Mg2Hf7O16 (R-3)

Mg2Hf7O16 was built from Ca2Hf7O16 (R-3) by replacing Ca by Mg.

We optimised the atoms and lattice with plane-wave r2SCAN in VASP, keeping the symmetry. We then ran the hybrid HSE06 (VASP) on the result. For comparison we relaxed it with PBEsol (VASP) and the machine-learned potential SevenNet-0.

Computing times, on virtual CPUs of a shared Intel Xeon server
Method | k-points | One run
r2SCAN (VASP) | 4×4×4 | 3.5 min on 8 CPUs
PBEsol (VASP) | 4×4×4 | 3.1 min on 2 CPUs
HSE06 (VASP) | 2×2×2 | 6.8 min on 16 CPUs
SevenNet-0 | n/a | 1.2 s on 1 CPU
One run is the wall time to compute the 25-atom cell from scratch, at fixed geometry with those k-points, plus any analysis of its bands, orbitals and charges, which differs between methods.

data_Mg2Hf7O16
_symmetry_space_group_name_H-M 'R-3'
_symmetry_Int_Tables_number 148
_cell_length_a 6.273
_cell_length_b 6.273
_cell_length_c 25.684
_cell_angle_alpha 90
_cell_angle_beta 90
_cell_angle_gamma 120
loop_
_atom_site_label
_atom_site_fract_x
_atom_site_fract_y
_atom_site_fract_z
O1 0 0 0.2262
O2 0 0 0.41
O3 0.323 0.0786 0.0393
O4 0.395 0.0328 0.1975
Mg1 0 0 0.326
Hf1 0 0 0
Hf2 0.0036 0.3793 0.1119

Mg has 4 O at 2.11 to 2.16 Å.

Band gap (eV): r2SCAN gives 4.22, HSE06 gives 5.22, PBEsol gives 3.52
Formation energy (eV/atom): r2SCAN gives −3.683, PBEsol gives −3.450, SevenNet-0 gives −3.362
Volume per atom (Å³): r2SCAN gives 11.67, PBEsol gives 11.61, SevenNet-0 gives 12.02
Bulk modulus (GPa): SevenNet-0 gives 173
Harmonic-mean electron mass (m_e): r2SCAN gives 0.830, PBEsol gives 0.719
Harmonic-mean hole mass (m_e): r2SCAN gives 4.54, PBEsol gives 4.38

In r2SCAN the gap is nearly direct; the valence edge is mainly O p.

At 0 K, SevenNet-0 finds no imaginary vibration at the zone centre.